Relaxed structures: NpIrSn

In NpIrSn, one Sn atom in 9 was replaced by Si, Sb or Bi. All runs used one cell of 27 atoms, in which the atoms and the lattice relaxed.

NpIrSn (P-62m), spin-polarized, relaxed in PBEsol:
{"group": "P-62m", "cell": {"a": 7.293, "c": 3.982}, "sites": [["Ir", "1b", 0, 0, 0.5], ["Ir", "2c", "1/3", "2/3", 0], ["Np", "3g", 0, 0.4143, 0.5], ["Sn", "3f", 0, 0.7455, 0]]}

Si substituting for Sn in NpIrSn (P-62m), 1 in 9, spin-polarized, relaxed in PBEsol:
27
Lattice="3.6087 -6.3021 -3.9724 -7.2144 0 -3.9696 3.6087 6.3021 -3.9724" pbc="T T T"
Sn -1.839 0 -9.874
Np -1.461 -2.622 -7.978
Ir 0.052 0 -7.953
Np 3.076 0 -7.962
Ir 7.053 0 -8.003
Np -1.461 2.622 -7.978
Sn -2.64 -4.716 -5.998
Ir -3.602 -2.131 -6.004
Sn -1.851 0 -6.025
Ir -3.602 2.131 -6.004
Sn -2.64 4.716 -5.998
Ir 0.138 -4.323 -5.939
Ir 3.598 -2.107 -5.932
Sn 0.887 -1.601 -5.922
Sn 0.887 1.601 -5.922
Ir 3.598 2.107 -5.932
Ir 0.138 4.323 -5.939
Np 2.082 -3.737 -3.977
Np 2.942 0 -3.976
Np 2.082 3.737 -3.977
Np -1.542 -2.577 -3.927
Np -4.123 0 -3.947
Ir -0.193 0 -3.903
Np -1.542 2.577 -3.927
Sn 0.903 -1.586 -1.981
Si -1.806 0 -1.973
Sn 0.903 1.586 -1.981

Sb substituting for Sn in NpIrSn (P-62m), 1 in 9, spin-polarized, relaxed in PBEsol:
27
Lattice="3.6549 -6.324 -3.9718 -7.31 0 -3.9721 3.6549 6.324 -3.9718" pbc="T T T"
Np -1.503 -2.618 -7.937
Ir 0.014 0 -7.941
Np 3.018 0 -7.926
Np -1.503 2.618 -7.937
Sn -2.726 -4.721 -5.966
Ir -0.011 -4.204 -5.955
Ir -3.647 -2.11 -5.962
Ir 3.653 -2.103 -5.953
Sn -1.858 0 -5.965
Ir -3.647 2.11 -5.962
Ir 3.653 2.103 -5.953
Ir -0.011 4.204 -5.955
Sn -2.726 4.721 -5.966
Sn 0.931 -1.607 -5.945
Sn 5.451 0 -5.947
Sn 0.931 1.607 -5.945
Np 2.148 -3.712 -3.975
Np -1.513 -2.629 -3.976
Np -4.295 0 -3.991
Ir -0.017 0 -3.954
Np 3.025 0 -3.97
Np -1.513 2.629 -3.976
Np 2.148 3.712 -3.975
Sn 0.948 -1.623 -1.992
Sb -1.888 0 -1.992
Sn 0.948 1.623 -1.992
Ir -0.013 0 -0.023

Bi substituting for Sn in NpIrSn (P-62m), 1 in 9, spin-polarized, relaxed in PBEsol:
27
Lattice="3.6752 -6.332 -3.9725 -7.3495 0 -3.9716 3.6752 6.332 -3.9725" pbc="T T T"
Np -1.522 -2.613 -7.926
Ir -0.002 0 -7.937
Np 3.006 0 -7.921
Np -1.522 2.613 -7.926
Sn -2.761 -4.721 -5.953
Ir -0.07 -4.159 -5.967
Ir 3.678 -2.102 -5.963
Sn 0.953 -1.611 -5.96
Sn 5.484 0 -5.968
Sn 0.953 1.611 -5.96
Ir 3.678 2.102 -5.963
Ir -0.07 4.159 -5.967
Sn -2.761 4.721 -5.953
Ir -3.672 -2.102 -5.943
Sn -1.859 0 -5.937
Ir -3.672 2.102 -5.943
Np 2.178 -3.694 -3.969
Np -1.498 -2.644 -3.993
Ir -7.308 0 -3.976
Np -4.354 0 -4
Ir 0.059 0 -3.976
Np 3.061 0 -3.967
Np -1.498 2.644 -3.993
Np 2.178 3.694 -3.969
Sn 0.957 -1.631 -1.991
Bi -1.915 0 -1.999
Sn 0.957 1.631 -1.991
